Relaxed structures: KIrSe2

In KIrSe2, every K atom was replaced by Na, Rb or Cs. Each began in the structure of KIrSe2, and the atoms and the lattice relaxed within its symmetry.

KIrSe2 (R3m), relaxed in PBEsol (VASP):
{"group": "R3m", "cell": {"a": 3.862, "c": 21.062}, "sites": [["Ir", "3a", 0, 0, 0.8308], ["K", "3a", 0, 0, 0.0003], ["Se", "3a", 0, 0, 0.22], ["Se", "3a", 0, 0, 0.4425]]}

NaIrSe2 (R3m), relaxed in PBEsol (VASP):
{"group": "R3m", "cell": {"a": 3.805, "c": 19.809}, "sites": [["Ir", "3a", 0, 0, 0.1682], ["Na", "3a", 0, 0, 0.0018], ["Se", "3a", 0, 0, 0.5625], ["Se", "3a", 0, 0, 0.7741]]}

RbIrSe2 (R3m), relaxed in PBEsol (VASP):
{"group": "R3m", "cell": {"a": 3.883, "c": 21.766}, "sites": [["Ir", "3a", 0, 0, 0.8306], ["Rb", "3a", 0, 0, 0.0006], ["Se", "3a", 0, 0, 0.2175], ["Se", "3a", 0, 0, 0.4448]]}

CsIrSe2 (R3m), relaxed in PBEsol (VASP):
{"group": "R3m", "cell": {"a": 3.91, "c": 22.532}, "sites": [["Cs", "3a", 0, 0, 0.0009], ["Ir", "3a", 0, 0, 0.8304], ["Se", "3a", 0, 0, 0.2148], ["Se", "3a", 0, 0, 0.4474]]}

RbIrSe2 (R3m), held on the lattice of KIrSe2, relaxed in r2SCAN (VASP):
{"group": "R3m", "cell": {"a": 3.866, "c": 21.446}, "sites": [["Ir", "3a", 0, 0, 0.8306], ["Rb", "3a", 0, 0, 0.0004], ["Se", "3a", 0, 0, 0.2194], ["Se", "3a", 0, 0, 0.443]]}

RbIrSe2 (R3m), held on the lattice of KIrSe2, relaxed in PBEsol (VASP):
{"group": "R3m", "cell": {"a": 3.862, "c": 21.062}, "sites": [["Ir", "3a", 0, 0, 0.8304], ["Rb", "3a", 0, 0, 0.0009], ["Se", "3a", 0, 0, 0.2188], ["Se", "3a", 0, 0, 0.4434]]}
